Relaxed structures: Sc26CdN27

A second Cd atom was put on Sc sites at different distances from the first, in Cd-doped ScN. All runs used one cell of 54 atoms, in which the atoms and the lattice relaxed.

Sc26CdN27 (Fm-3m), relaxed in r2SCAN:
{"group": "Fm-3m", "cell": {"a": 13.523}, "sites": [["Cd", "4a", 0, 0, 0], ["N", "4b", 0, 0, 0.5], ["N", "24e", 0, 0, 0.1753], ["N", "32f", 0.1664, 0.1664, 0.1664], ["N", "48i", 0, 0.1669, 0.3331], ["Sc", "24e", 0, 0, 0.3334], ["Sc", "32f", 0.1664, 0.1664, 0.3336], ["Sc", "48h", 0, 0.1662, 0.1662]]}

Sc26CdN27 (Fm-3m), relaxed in PBEsol:
{"group": "Fm-3m", "cell": {"a": 13.428}, "sites": [["Cd", "4a", 0, 0, 0], ["N", "4b", 0, 0, 0.5], ["N", "24e", 0, 0, 0.1755], ["N", "32f", 0.1664, 0.1664, 0.1664], ["N", "48i", 0, 0.1669, 0.3331], ["Sc", "24e", 0, 0, 0.3335], ["Sc", "32f", 0.1664, 0.1664, 0.3336], ["Sc", "48h", 0, 0.1662, 0.1662]]}

Sc25Cd2N27 (Immm), close pair, relaxed in r2SCAN:
{"group": "Immm", "cell": {"a": 9.582, "b": 9.586, "c": 13.544}, "sites": [["Cd", "4g", 0, 0.3322, 0], ["N", "2c", 0, 0, 0.5], ["N", "4f", 0.1838, 0.5, 0], ["N", "4h", 0, 0.3331, 0.5], ["N", "4i", 0, 0, 0.166], ["N", "8l", 0, 0.3336, 0.1748], ["N", "8m", 0.1668, 0.5, 0.3329], ["N", "8n", 0.1751, 0.1585, 0], ["N", "16o", 0.1673, 0.1665, 0.3334], ["Sc", "2a", 0, 0, 0], ["Sc", "4e", 0.1664, 0.5, 0.5], ["Sc", "4i", 0, 0, 0.3335], ["Sc", "8l", 0, 0.3337, 0.3332], ["Sc", "8m", 0.1657, 0.5, 0.1653], ["Sc", "8n", 0.1669, 0.1668, 0.5], ["Sc", "16o", 0.1669, 0.167, 0.1662]]}

Sc25Cd2N27 (Immm), close pair, relaxed in PBEsol:
{"group": "Immm", "cell": {"a": 9.513, "b": 9.52, "c": 13.451}, "sites": [["Cd", "4g", 0, 0.3317, 0], ["N", "2c", 0, 0, 0.5], ["N", "4f", 0.184, 0.5, 0], ["N", "4h", 0, 0.3331, 0.5], ["N", "4i", 0, 0, 0.166], ["N", "8l", 0, 0.3335, 0.175], ["N", "8m", 0.1668, 0.5, 0.3329], ["N", "8n", 0.1754, 0.1582, 0], ["N", "16o", 0.1674, 0.1665, 0.3334], ["Sc", "2a", 0, 0, 0], ["Sc", "4e", 0.1662, 0.5, 0.5], ["Sc", "4i", 0, 0, 0.3335], ["Sc", "8l", 0, 0.3337, 0.3333], ["Sc", "8m", 0.1655, 0.5, 0.1652], ["Sc", "8n", 0.1668, 0.1669, 0.5], ["Sc", "16o", 0.1669, 0.1669, 0.1662]]}

Sc25Cd2N27 (I4/mmm), middle pair, relaxed in r2SCAN:
{"group": "I4/mmm", "cell": {"a": 9.588, "c": 13.515}, "sites": [["Cd", "4e", 0, 0, 0.3309], ["N", "2b", 0, 0, 0.5], ["N", "4e", 0, 0, 0.1594], ["N", "8h", 0.1666, 0.1666, 0], ["N", "8j", 0, 0.3327, 0.5], ["N", "16m", 0.1747, 0.1747, 0.334], ["N", "16n", 0, 0.3331, 0.167], ["Sc", "2a", 0, 0, 0], ["Sc", "8h", 0.1669, 0.1669, 0.5], ["Sc", "8i", 0, 0.3324, 0], ["Sc", "16m", 0.1665, 0.1665, 0.1672], ["Sc", "16n", 0, 0.3326, 0.3333]]}

Sc25Cd2N27 (I4/mmm), middle pair, relaxed in PBEsol:
{"group": "I4/mmm", "cell": {"a": 9.52, "c": 13.425}, "sites": [["Cd", "4e", 0, 0, 0.3306], ["N", "2b", 0, 0, 0.5], ["N", "4e", 0, 0, 0.159], ["N", "8h", 0.1666, 0.1666, 0], ["N", "8j", 0, 0.3326, 0.5], ["N", "16m", 0.1749, 0.1749, 0.334], ["N", "16n", 0, 0.333, 0.1671], ["Sc", "2a", 0, 0, 0], ["Sc", "8h", 0.1667, 0.1667, 0.5], ["Sc", "8i", 0, 0.3325, 0], ["Sc", "16m", 0.1664, 0.1664, 0.1672], ["Sc", "16n", 0, 0.3325, 0.3333]]}

Sc25Cd2N27 (R-3m), far pair, relaxed in r2SCAN:
{"group": "R-3m", "cell": {"a": 9.583, "c": 23.463}, "sites": [["Cd", "6c", 0, 0, 0.333], ["N", "3b", 0, 0, 0.5], ["N", "6c", 0, 0, 0.167], ["N", "18g", 0, 0.3329, 0.5], ["N", "18h", 0.099, 0.5495, 0.3917], ["N", "18h", 0.0991, 0.5496, 0.0582], ["N", "18h", 0.1102, 0.5551, 0.722], ["Sc", "3a", 0, 0, 0], ["Sc", "18f", 0, 0.3341, 0], ["Sc", "18h", 0.1108, 0.5554, 0.5555], ["Sc", "18h", 0.1109, 0.2217, 0.2225], ["Sc", "18h", 0.1111, 0.2222, 0.5558]]}

Sc25Cd2N27 (R-3m), far pair, relaxed in PBEsol:
{"group": "R-3m", "cell": {"a": 9.516, "c": 23.299}, "sites": [["Cd", "6c", 0, 0, 0.3329], ["N", "3b", 0, 0, 0.5], ["N", "6c", 0, 0, 0.167], ["N", "18g", 0, 0.3328, 0.5], ["N", "18h", 0.0986, 0.5493, 0.3918], ["N", "18h", 0.0987, 0.5494, 0.0583], ["N", "18h", 0.1101, 0.555, 0.722], ["Sc", "3a", 0, 0, 0], ["Sc", "18f", 0, 0.3341, 0], ["Sc", "18h", 0.1108, 0.2216, 0.2225], ["Sc", "18h", 0.1109, 0.5554, 0.5555], ["Sc", "18h", 0.1111, 0.2222, 0.5558]]}
